Relaxed structures: HfV3O8

One point defect at a time was put into HfV3O8: V vacancy (site 1 of 3); V vacancy (site 2 of 3). The perfect cell has 36 atoms. Its lattice was held, and the atoms relaxed.

HfV3O8 (Cm), spin-polarized, relaxed in r2SCAN:
{"group": "Cm", "cell": {"a": 12.321, "b": 3.762, "c": 6.551, "beta": 106.66}, "sites": [["Hf", "2a", 0.3025, 0, 0.716], ["O", "2a", 0.0542, 0.5, 0.3643], ["O", "2a", 0.1256, 0, 0.7028], ["O", "2a", 0.1434, 0.5, 0.0084], ["O", "2a", 0.2406, 0, 0.346], ["O", "2a", 0.2544, 0.5, 0.6415], ["O", "2a", 0.3635, 0.5, 0.3047], ["O", "2a", 0.3706, 0, 0.0218], ["O", "2a", 0.4448, 0, 0.6314], ["V", "2a", 0.0976, 0.5, 0.6925], ["V", "2a", 0.1993, 0.5, 0.2707], ["V", "2a", 0.4032, 0, 0.2998]]}

A neutral V vacancy (site 1 of 3) in HfV3O8 (Cm), 36-atom cell, spin-polarized, relaxed in r2SCAN (doubtful: the result may have an error that comes from the set-up or the analysis):
35
Lattice="-1.8897 -3.7621 6.2726 4.2707 1.881 6.2835 -6.1604 5.6431 -0.0109" pbc="T T T"
V -1.763 2.067 1.728
V -4.292 3.802 1.781
O -3.672 2.078 2.137
O -4.149 5.636 2.213
O -6.171 3.67 2.294
O -1.747 1.828 3.823
O -4.229 3.742 3.987
V -6.255 3.692 4.234
Hf -3.704 1.843 4.332
O 1.784 1.845 4.312
O 0.199 -0.072 4.429
O -5.943 1.931 4.422
O 0.184 3.72 4.41
Hf -3.825 5.606 4.509
V -0.156 1.871 4.639
O -0.425 1.829 6.175
O -3.535 -1.873 6.341
O -0.052 -1.95 6.312
O -3.311 2.011 6.262
O -0.2 5.674 6.326
O -3.621 5.473 6.478
V -0.044 -1.949 7.936
V -3.455 1.939 7.992
O -4.09 0.183 8.098
V 2.417 0.216 8.149
O 2.394 1.85 8.177
O -1.719 -1.725 8.35
O -4.184 3.506 8.295
O 0.561 -0.197 8.465
O -1.959 1.95 8.634
O 2.394 0.038 10.219
O -3.77 1.834 10.385
Hf 0.426 0.004 10.583
O -0.093 1.888 10.576
V -2.068 1.876 10.805

A neutral V vacancy (site 1 of 3) in HfV3O8 (Cm), 36-atom cell, spin-polarized, relaxed in PBEsol (doubtful: the result may have an error that comes from the set-up or the analysis):
35
Lattice="-1.8567 -3.7727 6.2021 4.2435 1.8864 6.2272 -6.1003 5.6591 -0.0251" pbc="T T T"
V -1.638 2.054 1.734
V -4.233 3.727 1.73
O -1.807 0.039 1.965
O -3.728 2.059 2.131
O -3.898 5.613 2.14
O -6.052 3.714 2.266
O -1.754 1.891 3.806
O 1.754 1.859 4.028
O -4.221 3.755 4.013
Hf -3.695 1.842 4.293
O -5.918 1.872 4.349
V -6.186 3.647 4.303
O 0.173 3.768 4.331
O 0.171 -0.015 4.37
Hf -3.815 5.643 4.424
V -0.149 1.814 4.572
O -0.352 1.877 6.125
O -0.008 -1.939 6.21
O -3.366 1.937 6.243
O -3.579 -1.964 6.259
O -0.165 5.641 6.263
O -3.547 5.655 6.386
V 0.097 -1.92 7.889
O -4.032 0.071 8.033
V -3.524 1.936 7.963
V 2.457 0.279 8.094
O -1.759 -1.717 8.163
O -4.071 3.614 8.154
O 0.61 -0.128 8.365
O -1.989 1.898 8.564
O 2.425 0.037 10.177
O -3.738 1.876 10.267
O -0.041 1.882 10.42
Hf 0.442 0 10.488
V -2.009 1.821 10.611

A neutral V vacancy (site 2 of 3) in HfV3O8 (Cm), 36-atom cell, spin-polarized, relaxed in r2SCAN:
35
Lattice="-1.8897 -3.7621 6.2726 4.2707 1.881 6.2835 -6.1604 5.6431 -0.0109" pbc="T T T"
V -1.758 1.978 1.765
V -4.323 3.79 1.775
O -2.228 3.659 2.027
O -3.832 1.937 2.202
O -4.019 5.565 2.171
O -0.107 1.859 2.329
O -6.069 3.735 2.367
O -1.888 1.754 4.248
O -4.169 3.743 4.242
V -6.283 3.735 4.349
O 0.344 0.056 4.428
V -0.215 1.817 4.432
O 0.204 3.459 4.428
Hf -3.644 5.644 4.442
O -6.029 2.086 4.507
Hf -3.982 1.769 4.584
O -3.515 -1.788 6.35
O 0.026 1.831 6.313
O -0.242 -1.803 6.377
O -3.388 5.796 6.435
O -3.822 1.603 6.485
O -0.214 5.605 6.505
V 0.061 -1.936 7.995
V 0.145 1.945 8.004
V 2.453 0.019 8.113
O -4.101 3.731 8.075
V -3.453 1.987 8.216
O 2.031 2.003 8.204
O -1.816 2.051 8.15
O 0.485 0.001 8.382
O -3.72 1.831 9.94
O 0.157 -1.893 10.148
O -0.004 1.866 10.05
O 2.375 0.122 10.173
Hf 0.39 0.044 10.653

A neutral V vacancy (site 2 of 3) in HfV3O8 (Cm), 36-atom cell, spin-polarized, relaxed in PBEsol:
35
Lattice="-1.8567 -3.7727 6.2021 4.2435 1.8864 6.2272 -6.1003 5.6591 -0.0251" pbc="T T T"
V -4.215 3.793 1.737
V -1.739 2.028 1.853
O -2.204 3.699 1.976
O -3.795 1.885 2.115
O -4.008 5.649 2.093
O -0.006 1.898 2.266
O -6.086 3.798 2.31
O -1.877 1.742 3.995
O -4.13 3.738 4.057
V -0.145 1.826 4.35
O 0.336 -0.011 4.353
O -5.951 2.102 4.421
O 0.178 3.492 4.43
V -6.244 3.756 4.363
Hf -3.626 5.635 4.384
Hf -3.89 1.773 4.483
O 0.018 1.759 6.223
O -3.528 -1.878 6.349
O -0.175 -1.81 6.284
O -3.718 1.667 6.396
O -0.181 5.622 6.412
O -3.358 5.714 6.357
V 0.063 -1.943 7.95
V 0.122 1.893 7.916
O -4.04 3.808 8.033
V 2.513 0.141 8.067
O 2.089 1.893 8.143
V -3.397 2.114 8.11
O -1.735 2.141 8.065
O 0.468 -0.02 8.332
O -3.676 1.831 9.818
O 0.033 1.857 9.977
O 0.138 -1.908 10.099
O 2.368 0.074 10.188
Hf 0.36 0.039 10.614
